Relaxed structures: In4TeSe2S

Biaxial strain was applied to In4TeSe2S in the (0001) plane. Positive strain is tensile. Indices refer to the conventional cell of the ordered crystal (R3m). The atoms and the rest of the lattice relaxed, so that the only stress is the imposed one.

In4TeSe2S (R3m), -0.75% biaxial strain in the (0001) plane, relaxed in PBE+D3(BJ) (VASP):
{"group": "R3m", "cell": {"a": 4.043, "c": 50.106}, "sites": [["In", "3a", 0, 0, 0.0538], ["In", "3a", 0, 0, 0.5046], ["In", "3a", 0, 0, 0.5602], ["In", "3a", 0, 0, 0.998], ["S", "3a", 0, 0, 0.9153], ["Se", "3a", 0, 0, 0.3059], ["Se", "3a", 0, 0, 0.4129], ["Te", "3a", 0, 0, 0.807]]}

In4TeSe2S (R3m), -1.5% biaxial strain in the (0001) plane, relaxed in PBE+D3(BJ) (VASP):
{"group": "R3m", "cell": {"a": 4.013, "c": 50.386}, "sites": [["In", "3a", 0, 0, 0.0537], ["In", "3a", 0, 0, 0.5047], ["In", "3a", 0, 0, 0.56], ["In", "3a", 0, 0, 0.9982], ["S", "3a", 0, 0, 0.9154], ["Se", "3a", 0, 0, 0.3059], ["Se", "3a", 0, 0, 0.4129], ["Te", "3a", 0, 0, 0.807]]}

In4TeSe2S (R3m), -2.25% biaxial strain in the (0001) plane, relaxed in PBE+D3(BJ) (VASP):
{"group": "R3m", "cell": {"a": 3.982, "c": 50.655}, "sites": [["In", "3a", 0, 0, 0.0535], ["In", "3a", 0, 0, 0.5048], ["In", "3a", 0, 0, 0.5598], ["In", "3a", 0, 0, 0.9984], ["S", "3a", 0, 0, 0.9154], ["Se", "3a", 0, 0, 0.3059], ["Se", "3a", 0, 0, 0.413], ["Te", "3a", 0, 0, 0.8069]]}

In4TeSe2S (R3m), -2.25% biaxial strain in the (0001) plane, other dimensions held, relaxed in PBE+D3(BJ) (VASP):
{"group": "R3m", "cell": {"a": 3.982, "c": 49.812}, "sites": [["In", "3a", 0, 0, 0.0538], ["In", "3a", 0, 0, 0.5046], ["In", "3a", 0, 0, 0.5602], ["In", "3a", 0, 0, 0.998], ["S", "3a", 0, 0, 0.9161], ["Se", "3a", 0, 0, 0.3052], ["Se", "3a", 0, 0, 0.4136], ["Te", "3a", 0, 0, 0.8062]]}
